Relaxed structures: InGa5As3Sb3

One point defect at a time was put into InGa5As3Sb3: In-on-As antisite (site 3 of 3); Sb vacancy (next to 4 Ga). The perfect cell has 24 atoms. Its lattice was held, and the atoms relaxed.

InGa5As3Sb3 (Pm), relaxed in r2SCAN:
{"group": "Pm", "cell": {"a": 7.325, "b": 4.225, "c": 10.38, "beta": 90.05}, "sites": [["As", "1a", 0.8361, 0, 0.9381], ["As", "1b", 0.0027, 0.5, 0.2472], ["As", "1b", 0.3317, 0.5, 0.9135], ["Ga", "1a", 0.1551, 0, 0.3259], ["Ga", "1a", 0.4971, 0, 0.988], ["Ga", "1b", 0.0036, 0.5, 0.0063], ["Ga", "1b", 0.3318, 0.5, 0.674], ["Ga", "1b", 0.6793, 0.5, 0.322], ["In", "1a", 0.8343, 0, 0.6872], ["Sb", "1a", 0.1741, 0, 0.5801], ["Sb", "1a", 0.4971, 0, 0.2409], ["Sb", "1b", 0.6572, 0.5, 0.577]]}

InGa5As3Sb3 (Pm), relaxed in PBEsol:
{"group": "Pm", "cell": {"a": 7.31, "b": 4.208, "c": 10.344, "beta": 90.03}, "sites": [["As", "1a", 0.0031, 0, 0.2466], ["As", "1a", 0.3313, 0, 0.9153], ["As", "1b", 0.8354, 0.5, 0.9397], ["Ga", "1a", 0.0037, 0, 0.0049], ["Ga", "1a", 0.3317, 0, 0.676], ["Ga", "1a", 0.6799, 0, 0.3211], ["Ga", "1b", 0.155, 0.5, 0.3249], ["Ga", "1b", 0.4968, 0.5, 0.9865], ["In", "1b", 0.8357, 0.5, 0.6889], ["Sb", "1a", 0.6564, 0, 0.5765], ["Sb", "1b", 0.1741, 0.5, 0.5794], ["Sb", "1b", 0.4969, 0.5, 0.2403]]}

A neutral In-on-As antisite (site 3 of 3) in InGa5As3Sb3 (Pm), 24-atom cell, relaxed in r2SCAN:
24
Lattice="0 -8.4501 0 7.3251 -4.2251 0.0035 0.0049 4.2251 10.3801" pbc="T T T"
Ga 7.314 -8.45 0.024
Sb 3.719 -6.347 2.496
As 0.007 -4.225 2.544
Sb 3.719 -2.103 2.496
In 7.263 -4.225 2.575
Ga 2.377 -4.225 3.334
Ga 6.19 -10.446 3.448
Ga 2.438 -8.45 3.396
Ga 6.19 -6.455 3.448
Sb 6.014 -6.38 6.047
Sb 2.512 -4.225 5.969
Sb 6.014 -2.071 6.047
Sb 2.559 0 5.969
Ga 4.893 -4.225 7.002
In 1.21 -2.095 7.103
Ga 4.867 0 7.112
In 1.21 2.095 7.103
As 4.897 -4.225 9.482
As 4.867 0 9.524
As 1.208 -2.107 9.691
As 1.208 2.107 9.691
Ga 3.671 -6.332 10.242
Ga 3.671 -2.118 10.242
Ga 7.276 0 10.381

A neutral In-on-As antisite (site 3 of 3) in InGa5As3Sb3 (Pm), 24-atom cell, relaxed in PBEsol:
24
Lattice="0 -8.4158 0 7.3103 -4.2079 0.0018 0.0026 4.2079 10.3444" pbc="T T T"
Ga 7.298 -8.416 0.015
Ga 7.259 -4.208 0.002
Sb 3.717 -6.327 2.491
As 0.011 -4.208 2.529
Sb 3.717 -2.088 2.491
In 7.226 -4.208 2.569
Ga 2.376 -4.208 3.316
Ga 6.182 -10.4 3.434
Ga 2.407 -8.416 3.369
Ga 6.182 -6.431 3.434
Sb 2.504 -4.208 5.943
Sb 2.558 0 5.936
Sb 6 -6.357 6.023
Sb 6 -2.059 6.023
Ga 4.881 -4.208 6.976
In 1.205 -2.082 7.081
Ga 4.855 0 7.097
In 1.205 2.082 7.081
As 4.887 -4.208 9.449
As 4.859 0 9.504
As 1.206 -2.102 9.662
As 1.206 2.102 9.662
Ga 3.664 -6.305 10.207
Ga 3.664 -2.111 10.207

A neutral Sb vacancy (next to 4 Ga) in InGa5As3Sb3 (Pm), 24-atom cell, relaxed in r2SCAN:
23
Lattice="0 -8.4501 0 7.3251 -4.2251 0.0035 0.0049 4.2251 10.3801" pbc="T T T"
Ga 7.186 -8.43 0.044
Ga 7.186 -4.245 0.044
Ga 3.431 -6.338 0.367
As 0.011 -4.281 2.544
Sb 3.594 -2.113 2.541
As 0.011 0.056 2.544
Ga 2.552 -8.08 2.969
Ga 2.552 -4.595 2.969
Ga 6.098 -10.563 3.374
Ga 6.654 -6.338 3.54
Sb 2.546 -4.282 5.786
Sb 2.546 0.057 5.786
Sb 6.07 -2.113 6.046
Sb 6.048 -6.338 6.14
Ga 4.828 -4.17 7.081
In 1.348 -2.113 7.081
Ga 4.828 -0.055 7.081
In 1.279 2.113 7.151
As 4.773 -4.157 9.604
As 4.773 -0.068 9.604
As 1.092 -2.113 9.745
As 1.174 2.113 9.752
Ga 3.691 -6.338 10.313

A neutral Sb vacancy (next to 4 Ga) in InGa5As3Sb3 (Pm), 24-atom cell, relaxed in PBEsol:
23
Lattice="0 -8.4158 0 7.3103 -4.2079 0.0018 0.0026 4.2079 10.3444" pbc="T T T"
Ga 7.175 -8.386 0.063
Ga 7.175 -4.238 0.063
Ga 3.459 -6.312 0.217
As 0.018 -4.287 2.555
Sb 3.504 -2.104 2.599
As 0.018 0.079 2.555
Ga 2.576 -7.926 2.918
Ga 2.576 -4.697 2.918
Ga 6.033 -10.52 3.356
Ga 6.689 -6.312 3.544
Sb 2.534 -4.267 5.734
Sb 2.534 0.059 5.734
Sb 6.068 -2.104 6.029
Sb 6.032 -6.312 6.133
Ga 4.8 -4.147 7.055
In 1.35 -2.104 7.054
Ga 4.8 -0.061 7.055
In 1.292 2.104 7.141
As 4.764 -4.158 9.577
As 4.764 -0.05 9.577
As 1.08 -2.104 9.717
As 1.171 2.104 9.736
Ga 3.661 -6.312 10.335
